Relaxed structures: TaNbMo3

A uniaxial stress strained TaNbMo3 along [010]. Positive strain is tensile. Indices refer to the conventional cell of the ordered crystal (Cm). On the tetragonal axes of the simpler crystal in which Nb and Mo aren't told apart, [010] is of the type <001>. The atoms and the rest of the lattice relaxed, so that the only stress is the imposed one.

TaNbMo3 (Cm), -2% uniaxial strain along [010], relaxed in PBEsol (VASP):
{"group": "Cm", "cell": {"a": 10.121, "b": 3.113, "c": 7.136, "beta": 134.65}, "sites": [["Mo", "2a", 0.2054, 0, 0.6033], ["Mo", "2a", 0.2948, 0.5, 0.3956], ["Mo", "2a", 0.4992, 0.5, 0.9998], ["Nb", "2a", 0.4047, 0, 0.2065], ["Ta", "2a", 0.0958, 0.5, 0.7948]]}

TaNbMo3 (Cm), -1% uniaxial strain along [010], relaxed in PBEsol (VASP):
{"group": "Cm", "cell": {"a": 10.091, "b": 3.145, "c": 7.116, "beta": 134.66}, "sites": [["Mo", "2a", 0.2053, 0, 0.6032], ["Mo", "2a", 0.295, 0.5, 0.3957], ["Mo", "2a", 0.4992, 0.5, 0.9997], ["Nb", "2a", 0.4047, 0, 0.2064], ["Ta", "2a", 0.0959, 0.5, 0.7949]]}

TaNbMo3 (Cm), +1% uniaxial strain along [010], relaxed in PBEsol (VASP):
{"group": "Cm", "cell": {"a": 10.035, "b": 3.208, "c": 7.079, "beta": 134.68}, "sites": [["Mo", "2a", 0.2049, 0, 0.603], ["Mo", "2a", 0.2954, 0.5, 0.396], ["Mo", "2a", 0.4992, 0.5, 0.9997], ["Nb", "2a", 0.4045, 0, 0.2061], ["Ta", "2a", 0.096, 0.5, 0.7952]]}

TaNbMo3 (Cm), +2% uniaxial strain along [010], relaxed in PBEsol (VASP):
{"group": "Cm", "cell": {"a": 10.008, "b": 3.24, "c": 7.062, "beta": 134.69}, "sites": [["Mo", "2a", 0.2048, 0, 0.6029], ["Mo", "2a", 0.2956, 0.5, 0.3961], ["Mo", "2a", 0.4992, 0.5, 0.9996], ["Nb", "2a", 0.4044, 0, 0.206], ["Ta", "2a", 0.0961, 0.5, 0.7953]]}

TaNbMo3 (Cm), +2% uniaxial strain along [010], other dimensions held, relaxed in PBEsol (VASP):
{"group": "Cm", "cell": {"a": 10.062, "b": 3.24, "c": 7.097, "beta": 134.66}, "sites": [["Mo", "2a", 0.205, 0, 0.6031], ["Mo", "2a", 0.2954, 0.5, 0.396], ["Mo", "2a", 0.4992, 0.5, 0.9996], ["Nb", "2a", 0.4045, 0, 0.2062], ["Ta", "2a", 0.0959, 0.5, 0.7951]]}
